Relaxed structures: V2O3

In V2O3, a fraction x of the V atoms was replaced by Sc. Every composition used one cell of 10 atoms with 4 of these sites, and the atoms and the lattice relaxed.

ScV3O6 (R3), spin-polarized, relaxed in HSE06:
{"group": "R3", "cell": {"a": 5.108, "c": 13.898}, "sites": [["O", "9b", 0.0055, 0.3099, 0.2476], ["O", "9b", 0.0159, 0.7118, 0.7499], ["Sc", "3a", 0, 0, 0.358], ["V", "3a", 0, 0, 0.1513], ["V", "3a", 0, 0, 0.6472], ["V", "3a", 0, 0, 0.851]]}

ScVO3 (R3c), spin-polarized, relaxed in r2SCAN:
{"group": "R3c", "cell": {"a": 5.18, "c": 13.929}, "sites": [["O", "18b", 0.0448, 0.3555, 0.4191], ["Sc", "6a", 0, 0, 0.142], ["V", "6a", 0, 0, 0.3507]]}

ScVO3 (R3c), spin-polarized, relaxed in r2SCAN+D3(BJ)-ATM:
{"group": "R3c", "cell": {"a": 5.17, "c": 13.887}, "sites": [["O", "18b", 0.022, 0.3783, 0.9141], ["Sc", "6a", 0, 0, 0.3582], ["V", "6a", 0, 0, 0.1493]]}

ScVO3 (R3c), spin-polarized, relaxed in HSE06:
{"group": "R3c", "cell": {"a": 5.181, "c": 13.931}, "sites": [["O", "18b", 0.0208, 0.3094, 0.2476], ["Sc", "6a", 0, 0, 0.358], ["V", "6a", 0, 0, 0.1492]]}

Sc3VO6 (R3), spin-polarized, relaxed in r2SCAN:
{"group": "R3", "cell": {"a": 5.263, "c": 14.057}, "sites": [["O", "9b", 0.0364, 0.3531, 0.9167], ["O", "9b", 0.0416, 0.6733, 0.4194], ["Sc", "3a", 0, 0, 0.1455], ["Sc", "3a", 0, 0, 0.356], ["Sc", "3a", 0, 0, 0.6415], ["V", "3a", 0, 0, 0.8485]]}

Sc3VO6 (R3), spin-polarized, relaxed in HSE06:
{"group": "R3", "cell": {"a": 5.254, "c": 14.094}, "sites": [["O", "9b", 0.0364, 0.3551, 0.9168], ["O", "9b", 0.0425, 0.6726, 0.419], ["Sc", "3a", 0, 0, 0.1457], ["Sc", "3a", 0, 0, 0.3559], ["Sc", "3a", 0, 0, 0.6409], ["V", "3a", 0, 0, 0.8502]]}

Sc2O3 (R-3c), relaxed in r2SCAN+D3(BJ)-ATM:
{"group": "R-3c", "cell": {"a": 5.323, "c": 14.18}, "sites": [["O", "18e", 0, 0.2991, 0.25], ["Sc", "12c", 0, 0, 0.144]]}
